Relaxed structures: Rb3NbSeTe3

In Rb3NbSeTe3, every Nb atom was replaced by V, Sb or Ta. Each began in the structure of Rb3NbSeTe3, and the atoms and the lattice relaxed within its symmetry.

Rb3NbSeTe3 (R3m), relaxed in r2SCAN (VASP):
{"group": "R3m", "cell": {"a": 12.623, "c": 7.334}, "sites": [["Nb", "3a", 0, 0, 0.3794], ["Rb", "9b", 0.1801, 0.3601, 0.6684], ["Se", "3a", 0, 0, 0.0563], ["Te", "9b", 0.2184, 0.4367, 0.1583]]}

Rb3NbSeTe3 (R3m), relaxed in PBEsol (VASP):
{"group": "R3m", "cell": {"a": 12.392, "c": 7.222}, "sites": [["Nb", "3a", 0, 0, 0.3794], ["Rb", "9b", 0.1796, 0.3591, 0.6695], ["Se", "3a", 0, 0, 0.0521], ["Te", "9b", 0.2167, 0.4334, 0.1586]]}

Rb3NbSeTe3 (R3m), relaxed in LDA (GPAW):
{"group": "R3m", "cell": {"a": 12.081, "c": 7.071}, "sites": [["Nb", "3a", 0, 0, 0.3791], ["Rb", "9b", 0.179, 0.358, 0.6707], ["Se", "3a", 0, 0, 0.0475], ["Te", "9b", 0.2147, 0.4294, 0.159]]}

Rb3NbSeTe3 (R3m), relaxed in HSE06 (VASP):
{"group": "R3m", "cell": {"a": 12.73, "c": 7.327}, "sites": [["Nb", "3a", 0, 0, 0.3804], ["Rb", "9b", 0.1805, 0.3611, 0.6668], ["Se", "3a", 0, 0, 0.0592], ["Te", "9b", 0.2199, 0.4398, 0.1586]]}

Rb3NbSeTe3 (R3m), relaxed in optB88-vdW (SIESTA):
{"group": "R3m", "cell": {"a": 12.468, "c": 7.294}, "sites": [["Nb", "3a", 0, 0, 0.3784], ["Rb", "9b", 0.179, 0.358, 0.6707], ["Se", "3a", 0, 0, 0.0491], ["Te", "9b", 0.2157, 0.4314, 0.1587]]}

Rb3VSeTe3 (R3m), relaxed in PBEsol (VASP):
{"group": "R3m", "cell": {"a": 12.247, "c": 7.164}, "sites": [["Rb", "9b", 0.1799, 0.3598, 0.6688], ["Se", "3a", 0, 0, 0.0662], ["Te", "9b", 0.2207, 0.4414, 0.1549], ["V", "3a", 0, 0, 0.3784]]}

Rb3VSeTe3 (R3m), relaxed in LDA (GPAW):
{"group": "R3m", "cell": {"a": 11.934, "c": 7.019}, "sites": [["Rb", "9b", 0.1793, 0.3586, 0.6698], ["Se", "3a", 0, 0, 0.0623], ["Te", "9b", 0.2189, 0.4378, 0.1552], ["V", "3a", 0, 0, 0.3782]]}

Rb3VSeTe3 (R3m), relaxed in HSE06 (VASP):
{"group": "R3m", "cell": {"a": 12.584, "c": 7.26}, "sites": [["Rb", "9b", 0.1809, 0.3618, 0.6658], ["Se", "3a", 0, 0, 0.0733], ["Te", "9b", 0.2186, 0.1093, 0.4885], ["V", "3a", 0, 0, 0.3794]]}

Rb3SbSeTe3 (R3m), relaxed in PBEsol (VASP):
{"group": "R3m", "cell": {"a": 12.224, "c": 7.374}, "sites": [["Rb", "9b", 0.1766, 0.3532, 0.6794], ["Sb", "3a", 0, 0, 0.371], ["Se", "3a", 0, 0, 0.0312], ["Te", "9b", 0.2104, 0.4208, 0.1585]]}

Rb3SbSeTe3 (R3m), relaxed in LDA (GPAW):
{"group": "R3m", "cell": {"a": 11.892, "c": 7.197}, "sites": [["Rb", "9b", 0.1756, 0.3512, 0.6817], ["Sb", "3a", 0, 0, 0.3694], ["Se", "3a", 0, 0, 0.0233], ["Te", "9b", 0.2081, 0.4162, 0.1593]]}

Rb3SbSeTe3 (R3m), relaxed in HSE06 (VASP):
{"group": "R3m", "cell": {"a": 12.644, "c": 7.476}, "sites": [["Rb", "9b", 0.179, 0.358, 0.6735], ["Sb", "3a", 0, 0, 0.3754], ["Se", "3a", 0, 0, 0.0434], ["Te", "9b", 0.2153, 0.4307, 0.1588]]}

Rb3TaSeTe3 (R3m), relaxed in r2SCAN (VASP):
{"group": "R3m", "cell": {"a": 12.627, "c": 7.337}, "sites": [["Rb", "9b", 0.1801, 0.3602, 0.6683], ["Se", "3a", 0, 0, 0.0565], ["Ta", "3a", 0, 0, 0.3793], ["Te", "9b", 0.2187, 0.4374, 0.1583]]}

Rb3TaSeTe3 (R3m), relaxed in LDA (GPAW):
{"group": "R3m", "cell": {"a": 12.096, "c": 7.073}, "sites": [["Rb", "9b", 0.1789, 0.3578, 0.6703], ["Se", "3a", 0, 0, 0.0474], ["Ta", "3a", 0, 0, 0.3791], ["Te", "9b", 0.2151, 0.4301, 0.1593]]}

Rb3TaSeTe3 (R3m), relaxed in optB88-vdW (SIESTA):
{"group": "R3m", "cell": {"a": 12.453, "c": 7.282}, "sites": [["Rb", "9b", 0.1791, 0.3582, 0.6703], ["Se", "3a", 0, 0, 0.0501], ["Ta", "3a", 0, 0, 0.3785], ["Te", "9b", 0.2161, 0.4322, 0.1587]]}

Rb3VSeTe3 (R3m), held on the lattice of Rb3NbSeTe3, relaxed in r2SCAN (VASP):
{"group": "R3m", "cell": {"a": 12.622, "c": 7.335}, "sites": [["Rb", "9b", 0.181, 0.362, 0.6662], ["Se", "3a", 0, 0, 0.0729], ["Te", "9b", 0.2196, 0.1098, 0.4883], ["V", "3a", 0, 0, 0.379]]}

Rb3VSeTe3 (R3m), held on the lattice of Rb3NbSeTe3, relaxed in PBEsol (VASP):
{"group": "R3m", "cell": {"a": 12.391, "c": 7.222}, "sites": [["Rb", "9b", 0.1805, 0.361, 0.6674], ["Se", "3a", 0, 0, 0.0692], ["Te", "9b", 0.2219, 0.4439, 0.1551], ["V", "3a", 0, 0, 0.379]]}

Rb3VSeTe3 (R3m), held on the lattice of Rb3NbSeTe3, relaxed in LDA (GPAW):
{"group": "R3m", "cell": {"a": 12.082, "c": 7.07}, "sites": [["Rb", "9b", 0.1799, 0.3599, 0.6685], ["Se", "3a", 0, 0, 0.065], ["Te", "9b", 0.2202, 0.4404, 0.1554], ["V", "3a", 0, 0, 0.3789]]}

Rb3VSeTe3 (R3m), held on the lattice of Rb3NbSeTe3, relaxed in HSE06 (VASP):
{"group": "R3m", "cell": {"a": 12.728, "c": 7.328}, "sites": [["Rb", "9b", 0.1815, 0.3629, 0.6644], ["Se", "3a", 0, 0, 0.0766], ["Te", "9b", 0.2163, 0.1081, 0.4885], ["V", "3a", 0, 0, 0.3801]]}
